Ta2NbV3Ge4 (Amm2)

This crystal was built from TaNb2Ge2 (P4/mbm) by replacing 75% of the Nb by V in an ordered pattern.

Structure relaxed by r2SCAN in the program VASP. Relaxed separately: PBEsol (VASP) and the machine-learned potential PET-OMAD-S.

Computing times, on virtual CPUs of a shared Intel Xeon server
Method | k-points | One run
r2SCAN (VASP) | 5×5×9 | not given
r2SCAN (GPAW) | 5×5×9 | 2.8 min on 8 CPUs
PBEsol (VASP) | 5×5×9 | not given
PET-OMAD-S | n/a | under 1 s on 1 CPU
One run is the wall time to compute the 10-atom cell from scratch, at fixed geometry with those k-points, plus any analysis of its bands, orbitals and charges, which differs between methods.

The density of states is a broadened average over interpolated bands, and can be 20% or more from the value at the Fermi level itself.

{"space_group": "Amm2 (No. 38)", "abc_angstrom": [3.359, 9.478, 9.606], "angles": [90, 90, 90], "sites": [["Ge", "4d", 0, 0.3634, 0.4941], ["Ge", "2a", 0, 0, 0.6353], ["Ge", "2a", 0, 0, 0.3756], ["V", "4e", 0.5, 0.3347, 0.0027], ["V", "2b", 0.5, 0, 0.8311], ["Nb", "2b", 0.5, 0, 0.1683], ["Ta", "4d", 0, 0.2498, 0.2481]]}

Property | r2SCAN | PBEsol | PET-OMAD-S
Formation energy (eV/atom) | −0.313 | −0.333 | −0.353
Volume per atom (Å³) | 15.29 | 15.03 | 15.00
Density of states within 0.4 eV of E_F (states/eV per atom) | 0.67 | 0.75 | n/a

It has no band gap in r2SCAN, and the states at the Fermi level are mainly V d and Ta d.

At 0 K, PET-OMAD-S finds it unstable against strain. Its r2SCAN energy of mixing from TaNb2Ge2 and TaV2Ge2 in the P4/mbm structure is +14 meV/atom.